Crystal record: V2Se3 (P21/m)

The starting structure is a calculated one from the Open Quantum Materials Database.

How was it computed?
Structure relaxed by PBEsol in our DFT code. Also run on that structure: the hybrid HSE06 (our DFT code). Relaxed separately: the machine-learned potential PET-OMat-S and r2SCAN (our DFT code).

Computing times, on virtual CPUs of a shared AMD EPYC server
Method | k-points | One run
PBEsol (our DFT code) | 5×9×4 | 57 s on 1 CPU
v2-sregTM (VASP) | 5×9×4 | not given
r2SCAN (our DFT code) | 5×9×4 | 51 s on 1 CPU
HSE06 (our DFT code) | 5×9×4 | 67 s on 6 CPUs
PET-OMat-S | n/a | under 1 s on 1 CPU
PBEsol+DMFT (w2dynamics) | 10×6×4 | not given
One run is the wall time to compute the 10-atom cell from scratch, at fixed geometry with those k-points, plus any analysis of its bands, orbitals and charges, which differs between methods. DMFT's k-points and times are for primitive cells, which can have fewer atoms, and one run covers its bands and all the iterations of its loop.

HSE06 tends to make a metal's bands too wide and its moments too large, so a GGA is often nearer to measurement. The density of states is a broadened average over interpolated bands, and can be 20% or more from the value at the Fermi level itself.

Where are the atoms?
The crystal is monoclinic, P21/m (No. 11), with a = 6.254 Å, b = 3.268 Å, c = 8.636 Å, β = 104.0°. Its sites are V 2e (0.116, 3/4, 0.141), 2e (0.687, 1/4, 0.498); Se 2e (0.483, 1/4, 0.700), 2e (0.736, 3/4, 0.014), 2e (0.026, 1/4, 0.345).

What is known of its stability?
At 0 K, PBEsol finds no imaginary vibration at the zone centre, though PET-OMat-S finds a vibration that is very soft or unstable.

What does the calculation predict?
Formation energy (eV/atom): PBEsol gives −0.783, PET-OMat-S gives −0.716, r2SCAN gives −0.830
Volume per atom (Å³): PBEsol gives 17.13, PET-OMat-S gives 18.65, r2SCAN gives 18.38
Bulk modulus (GPa): PBEsol gives 85, PET-OMat-S gives 37, r2SCAN gives 48
Density of states at E_F (states/eV per atom): PBEsol gives 0.68, HSE06 gives 0.29, r2SCAN gives 0.63
Shear modulus (GPa): PBEsol gives 55, PET-OMat-S gives 31, r2SCAN gives 36
Debye temperature from elasticity (K): PBEsol gives 372, PET-OMat-S gives 281, r2SCAN gives 301
Highest phonon at Γ (cm⁻¹): PBEsol gives 361, PET-OMat-S gives 338, r2SCAN gives 355

It has no band gap in PBEsol, and the states at the Fermi level are mainly V d. It has none in HSE06 either. Dynamical mean-field theory (PBEsol+DMFT in w2dynamics; U = 4.9 eV and J = 0.64 eV on V d; a static U of 3 eV on Se p) describes the paramagnet at 600 K. Such results depend on U and J, and some true Mott insulators stay metals. The paramagnet is a Fermi liquid. It has a mass enhancement of 1.7 and no large unscreened d moment.